Relaxed structures: P

Hydrostatic pressure was applied to P. The atoms and the lattice relaxed at each pressure.

P (R-3m), relaxed in LDA (ABINIT):
{"group": "R-3m", "cell": {"a": 7.579, "c": 10.355}, "sites": [["P", "6c", 0, 0, 0.1726], ["P", "18h", 0.0968, 0.1937, 0.6541]]}

P (R-3m), relaxed in SCAN+rVV10 (VASP):
{"group": "R-3m", "cell": {"a": 8.086, "c": 10.952}, "sites": [["P", "6c", 0, 0, 0.1805], ["P", "18h", 0.0904, 0.1809, 0.6558]]}

P (R-3m), at 2 GPa, relaxed in HSE06+D3 (VASP):
{"group": "R-3m", "cell": {"a": 7.743, "c": 10.4}, "sites": [["P", "6c", 0, 0, 0.1715], ["P", "18h", 0.0937, 0.1874, 0.6577]]}

P (R-3m), at 2 GPa, relaxed in rVV10 (our DFT code):
{"group": "R-3m", "cell": {"a": 7.781, "c": 10.409}, "sites": [["P", "6c", 0, 0, 0.1684], ["P", "18h", 0.095, 0.1901, 0.6576]]}

P (R-3m), at 2 GPa, relaxed in r2SCAN+D3(BJ) (our DFT code):
{"group": "R-3m", "cell": {"a": 7.691, "c": 10.357}, "sites": [["P", "6c", 0, 0, 0.1707], ["P", "18h", 0.0949, 0.1898, 0.6567]]}

P (R-3m), at 2 GPa, relaxed in LDA (ABINIT):
{"group": "R-3m", "cell": {"a": 7.309, "c": 10.001}, "sites": [["P", "6c", 0, 0, 0.1683], ["P", "18h", 0.1005, 0.2011, 0.6521]]}

P (R-3m), at 2 GPa, relaxed in SCAN+rVV10 (VASP):
{"group": "R-3m", "cell": {"a": 7.712, "c": 10.51}, "sites": [["P", "6c", 0, 0, 0.1735], ["P", "18h", 0.0948, 0.1896, 0.6567]]}

P (R-3m), at 4 GPa, relaxed in HSE06+D3 (VASP):
{"group": "R-3m", "cell": {"a": 7.458, "c": 10.076}, "sites": [["P", "6c", 0, 0, 0.1686], ["P", "18h", 0.0972, 0.1945, 0.6552]]}

P (R-3m), at 4 GPa, relaxed in rVV10 (our DFT code):
{"group": "R-3m", "cell": {"a": 7.575, "c": 10.183}, "sites": [["P", "6c", 0, 0, 0.1668], ["P", "18h", 0.0975, 0.1951, 0.6557]]}

P (R-3m), at 4 GPa, relaxed in r2SCAN+D3(BJ) (our DFT code):
{"group": "R-3m", "cell": {"a": 7.452, "c": 10.11}, "sites": [["P", "6c", 0, 0, 0.1687], ["P", "18h", 0.0979, 0.1958, 0.6548]]}

P (R-3m), at 4 GPa, relaxed in LDA (ABINIT):
{"group": "R-3m", "cell": {"a": 7.08, "c": 9.772}, "sites": [["P", "6c", 0, 0, 0.1663], ["P", "18h", 0.1043, 0.2087, 0.6499]]}

P (R-3m), at 4 GPa, relaxed in SCAN+rVV10 (VASP):
{"group": "R-3m", "cell": {"a": 7.488, "c": 10.13}, "sites": [["P", "6c", 0, 0, 0.1679], ["P", "18h", 0.0976, 0.1952, 0.6556]]}

P (R-3m), at 6 GPa, relaxed in HSE06+D3 (VASP):
{"group": "R-3m", "cell": {"a": 7.271, "c": 9.864}, "sites": [["P", "6c", 0, 0, 0.1667], ["P", "18h", 0.0997, 0.1995, 0.6535]]}

P (R-3m), at 6 GPa, relaxed in rVV10 (our DFT code):
{"group": "R-3m", "cell": {"a": 7.422, "c": 10.015}, "sites": [["P", "6c", 0, 0, 0.1656], ["P", "18h", 0.0995, 0.199, 0.6541]]}

P (R-3m), at 6 GPa, relaxed in r2SCAN+D3(BJ) (our DFT code):
{"group": "R-3m", "cell": {"a": 7.279, "c": 9.93}, "sites": [["P", "6c", 0, 0, 0.1673], ["P", "18h", 0.1003, 0.2005, 0.6532]]}

P (R-3m), at 6 GPa, relaxed in LDA (ABINIT):
{"group": "R-3m", "cell": {"a": 6.922, "c": 9.618}, "sites": [["P", "6c", 0, 0, 0.1652], ["P", "18h", 0.1072, 0.2144, 0.648]]}

P (R-3m), at 6 GPa, relaxed in SCAN+rVV10 (VASP):
{"group": "R-3m", "cell": {"a": 7.271, "c": 10.031}, "sites": [["P", "6c", 0, 0, 0.1703], ["P", "18h", 0.1007, 0.2014, 0.6521]]}
